Crystal record: Be4RuGe (F-43m)

This crystal was derived from Be4FeSi (F-43m) by replacing Si by Ge, then replacing Fe by Ru.

Method
We optimised the atoms and lattice with plane-wave r2SCAN in VASP, keeping the symmetry. We then ran RPA@r2SCAN (VASP) on the result. For comparison we relaxed it with PBEsol (VASP) and the machine-learned potential MACE-MPA-0.

Computing times, on virtual CPUs of a shared Intel Xeon server
Method | k-points | One run
r2SCAN (VASP) | 10×10×10 | not given
r2SCAN (GPAW) | 10×10×10 | 1.7 min on 2 CPUs
PBEsol (VASP) | 10×10×10 | not given
SCAN (GPAW) | 10×10×10 | 1.7 min on 2 CPUs
HSEsol (VASP) | 6×6×6 | not given
HSE06 (VASP) | 10×10×10 | not given
RPA@r2SCAN (VASP) | n/a | not given
MACE-MPA-0 | n/a | under 1 s on 1 CPU
PBEsol+DMFT (w2dynamics) | 18×18×18 | not given
One run is the wall time to compute the 6-atom cell from scratch, at fixed geometry with those k-points, plus any analysis of its bands, orbitals and charges, which differs between methods. HSE06 (VASP) takes its exact exchange from every second k-point along each axis. The RPA's time for a cell covers about twenty starts of its program, on the primitive cell and several k-meshes, which count as one run. DMFT's k-points and times are for primitive cells, which can have fewer atoms, and one run covers its bands and all the iterations of its loop.

The RPA's numerical error is about 5 meV per atom in a crystal with a clear gap and 15 in one without, or at times three times that, so it doesn't resolve smaller differences. The density of states is a broadened average over interpolated bands, and can be 20% or more from the value at the Fermi level itself.

Properties
Property | r2SCAN | PBEsol | RPA@r2SCAN | MACE-MPA-0
Formation energy (eV/atom) | −0.232 | −0.250 | −0.229 | −0.246
Volume per atom (Å³) | 9.52 | 9.46 | n/a | 9.51
Bulk modulus (GPa) | 172 | 171 | n/a | 301
Density of states at E_F (states/eV per atom) | 0.14 | 0.15 | n/a | n/a
Shear modulus (GPa) | 74 | 77 | n/a | 111
Debye temperature from elasticity (K) | 546 | 557 | n/a | 672
Highest phonon at Γ (cm⁻¹) | n/a | 792 | n/a | 674

It has no band gap in r2SCAN. It has none in HSE06 either. Dynamical mean-field theory (PBEsol+DMFT in w2dynamics; U = 4.7 eV and J = 0.62 eV on Ru d) describes the paramagnet at 600 K. Such results depend on U and J. The paramagnet is a Fermi liquid. It has a mass enhancement of 1.0 and no large unscreened d moment.

Stability
At 0 K, PBEsol finds no imaginary vibration at the zone centre.

Structure
The crystal is cubic, F-43m (No. 216), with a = 6.114 Å. Its sites are Be 16e (0.125, 0.125, 0.625); Ge 4c (1/4, 1/4, 1/4); Ru 4a (0, 0, 0).